Relaxed structures: PtPd9Bi2

In PtPd9Bi2, one Pd atom in 18 (site 2 of 4) was replaced by Ni or Zn. All runs used one cell of 24 atoms, in which the atoms and the lattice relaxed.

PtPd9Bi2 (P4/mmm), relaxed in r2SCAN:
{"group": "P4/mmm", "cell": {"a": 4.038, "c": 12.099}, "sites": [["Bi", "2h", 0.5, 0.5, 0.3222], ["Pd", "1a", 0, 0, 0], ["Pd", "2e", 0, 0.5, 0.5], ["Pd", "2g", 0, 0, 0.3329], ["Pd", "4i", 0, 0.5, 0.1588], ["Pt", "1c", 0.5, 0.5, 0]]}

PtPd9Bi2 (P4/mmm), relaxed in PBEsol:
{"group": "P4/mmm", "cell": {"a": 4.003, "c": 12.021}, "sites": [["Bi", "2h", 0.5, 0.5, 0.3229], ["Pd", "1a", 0, 0, 0], ["Pd", "2e", 0, 0.5, 0.5], ["Pd", "2g", 0, 0, 0.3327], ["Pd", "4i", 0, 0.5, 0.1583], ["Pt", "1c", 0.5, 0.5, 0]]}

PtPd9Bi2 (P4/mmm), relaxed in HSE06:
{"group": "P4/mmm", "cell": {"a": 4.026, "c": 12.082}, "sites": [["Bi", "2h", 0.5, 0.5, 0.3216], ["Pd", "1a", 0, 0, 0], ["Pd", "2e", 0, 0.5, 0.5], ["Pd", "2g", 0, 0, 0.3337], ["Pd", "4i", 0, 0.5, 0.1608], ["Pt", "1c", 0.5, 0.5, 0]]}

PtPd9Bi2 (P4/mmm), relaxed in HSE03:
{"group": "P4/mmm", "cell": {"a": 4.03, "c": 12.091}, "sites": [["Bi", "2h", 0.5, 0.5, 0.3217], ["Pd", "1a", 0, 0, 0], ["Pd", "2e", 0, 0.5, 0.5], ["Pd", "2g", 0, 0, 0.3334], ["Pd", "4i", 0, 0.5, 0.1605], ["Pt", "1c", 0.5, 0.5, 0]]}

Ni substituting for Pd (site 2 of 4) in PtPd9Bi2 (P4/mmm), 1 in 18, relaxed in r2SCAN:
{"group": "Fmmm", "cell": {"a": 8.04, "b": 8.067, "c": 24.088}, "sites": [["Bi", "16m", 0, 0.25, 0.0878], ["Ni", "4b", 0, 0, 0.5], ["Pd", "4a", 0, 0, 0], ["Pd", "8d", 0.25, 0, 0.25], ["Pd", "8e", 0.25, 0.25, 0], ["Pd", "8i", 0, 0, 0.1692], ["Pd", "8i", 0, 0, 0.3294], ["Pd", "16j", 0.25, 0.25, 0.1699], ["Pd", "16n", 0.2426, 0, 0.4187], ["Pt", "8c", 0, 0.25, 0.25]]}

Ni substituting for Pd (site 2 of 4) in PtPd9Bi2 (P4/mmm), 1 in 18, relaxed in PBEsol:
{"group": "Fmmm", "cell": {"a": 7.975, "b": 7.992, "c": 23.94}, "sites": [["Bi", "16m", 0, 0.2498, 0.4125], ["Ni", "4b", 0, 0, 0.5], ["Pd", "4a", 0, 0, 0], ["Pd", "8d", 0.25, 0, 0.25], ["Pd", "8e", 0.25, 0.25, 0], ["Pd", "8i", 0, 0, 0.1696], ["Pd", "8i", 0, 0, 0.3293], ["Pd", "16j", 0.25, 0.25, 0.1702], ["Pd", "16n", 0.2439, 0, 0.4183], ["Pt", "8c", 0, 0.25, 0.25]]}

Ni substituting for Pd (site 2 of 4) in PtPd9Bi2 (P4/mmm), 1 in 18, relaxed in HSE06:
{"group": "Fmmm", "cell": {"a": 8.015, "b": 8.041, "c": 24.058}, "sites": [["Bi", "16m", 0, 0.2496, 0.412], ["Ni", "4b", 0, 0, 0.5], ["Pd", "4a", 0, 0, 0], ["Pd", "8d", 0.25, 0, 0.25], ["Pd", "8e", 0.25, 0.25, 0], ["Pd", "8i", 0, 0, 0.1682], ["Pd", "8i", 0, 0, 0.3304], ["Pd", "16j", 0.25, 0.25, 0.1689], ["Pd", "16n", 0.243, 0, 0.4187], ["Pt", "8c", 0, 0.25, 0.25]]}

Zn substituting for Pd (site 2 of 4) in PtPd9Bi2 (P4/mmm), 1 in 18, relaxed in r2SCAN:
{"group": "Fmmm", "cell": {"a": 7.885, "b": 8.156, "c": 24.668}, "sites": [["Bi", "16m", 0, 0.2326, 0.0923], ["Pd", "4a", 0, 0, 0], ["Pd", "8d", 0.25, 0, 0.25], ["Pd", "8e", 0.25, 0.25, 0], ["Pd", "8i", 0, 0, 0.172], ["Pd", "8i", 0, 0, 0.3288], ["Pd", "16j", 0.25, 0.25, 0.1707], ["Pd", "16n", 0.224, 0, 0.421], ["Pt", "8c", 0, 0.25, 0.25], ["Zn", "4b", 0, 0, 0.5]]}

Zn substituting for Pd (site 2 of 4) in PtPd9Bi2 (P4/mmm), 1 in 18, relaxed in PBEsol:
{"group": "Fmmm", "cell": {"a": 7.833, "b": 8.077, "c": 24.456}, "sites": [["Bi", "16m", 0, 0.2332, 0.0917], ["Pd", "4a", 0, 0, 0], ["Pd", "8d", 0.25, 0, 0.25], ["Pd", "8e", 0.25, 0.25, 0], ["Pd", "8i", 0, 0, 0.1721], ["Pd", "8i", 0, 0, 0.3288], ["Pd", "16j", 0.25, 0.25, 0.1709], ["Pd", "16n", 0.2264, 0, 0.4203], ["Pt", "8c", 0, 0.25, 0.25], ["Zn", "4b", 0, 0, 0.5]]}

Zn substituting for Pd (site 2 of 4) in PtPd9Bi2 (P4/mmm), 1 in 18, relaxed in HSE06:
{"group": "Fmmm", "cell": {"a": 7.865, "b": 8.141, "c": 24.625}, "sites": [["Bi", "16m", 0, 0.2336, 0.0929], ["Pd", "4a", 0, 0, 0], ["Pd", "8d", 0.25, 0, 0.25], ["Pd", "8e", 0.25, 0.25, 0], ["Pd", "8i", 0, 0, 0.1711], ["Pd", "8i", 0, 0, 0.3295], ["Pd", "16j", 0.25, 0.25, 0.17], ["Pd", "16n", 0.2263, 0, 0.4207], ["Pt", "8c", 0, 0.25, 0.25], ["Zn", "4b", 0, 0, 0.5]]}

Zn substituting for Pd (site 2 of 4) in PtPd9Bi2 (P4/mmm), 1 in 18, relaxed in HSE03:
{"group": "Fmmm", "cell": {"a": 7.873, "b": 8.149, "c": 24.649}, "sites": [["Bi", "16m", 0, 0.2335, 0.0928], ["Pd", "4a", 0, 0, 0], ["Pd", "8d", 0.25, 0, 0.25], ["Pd", "8e", 0.25, 0.25, 0], ["Pd", "8i", 0, 0, 0.1713], ["Pd", "8i", 0, 0, 0.3294], ["Pd", "16j", 0.25, 0.25, 0.1701], ["Pd", "16n", 0.2261, 0, 0.4207], ["Pt", "8c", 0, 0.25, 0.25], ["Zn", "4b", 0, 0, 0.5]]}
